Relaxed structures: W2V2S7Se

In W2V2S7Se, one V atom in 4 (next to 6 S) was replaced by Fe or Sb. All runs used one cell of 24 atoms, in which the atoms and the lattice relaxed.

Fe substituting for V (next to 6 S) in W2V2S7Se (Pm), 1 in 4, spin-polarized, relaxed in PBE+D3(BJ):
24
Lattice="0 -6.3091 0 5.4606 -3.1546 -0.0212 -0.0477 3.1546 11.9151" pbc="T T T"
S 3.581 -6.309 1.421
S 3.627 -3.155 1.387
S 0.98 -4.761 1.463
S 0.98 -1.548 1.463
W 4.569 -7.886 2.927
Fe 1.841 -6.309 2.94
W 4.569 -4.732 2.927
V 1.84 -3.155 2.937
S 3.595 -6.309 4.442
S 0.99 -4.759 4.415
S 0.99 -1.551 4.415
S 3.642 -3.155 4.479
Se 1.777 -3.155 7.297
Se 1.787 0 7.311
S 4.436 -4.736 7.469
S 4.436 -1.573 7.469
V 3.607 -3.155 8.981
W 0.807 -1.577 9
V 3.608 0 8.997
W 0.807 1.577 9
S 4.447 -4.727 10.501
S 1.8 -3.155 10.485
S 4.447 -1.582 10.501
S 1.793 0 10.499

Sb substituting for V (next to 6 S) in W2V2S7Se (Pm), 1 in 4, relaxed in PBE+D3(BJ):
24
Lattice="0 -6.4619 0 5.6379 -3.2309 -0.0031 -0.0088 3.2309 11.8997" pbc="T T T"
S 3.884 -6.462 1.368
S 0.898 -4.703 1.371
S 0.898 -1.759 1.371
S 3.727 -3.231 1.455
W 4.722 -8.057 2.945
Sb 1.827 -6.462 2.94
W 4.722 -4.867 2.945
V 1.817 -3.231 2.95
S 3.732 -3.231 4.441
S 3.887 -6.462 4.525
S 0.898 -4.707 4.521
S 0.898 -1.754 4.521
Se 1.911 -3.231 7.33
Se 1.906 0 7.322
S 4.657 -4.843 7.489
S 4.657 -1.619 7.489
V 3.8 -3.231 8.989
W 0.887 -1.615 8.988
V 3.799 0 8.977
W 0.887 1.615 8.988
S 1.912 -3.231 10.448
S 1.918 0 10.441
S 4.654 -4.851 10.473
S 4.654 -1.611 10.473
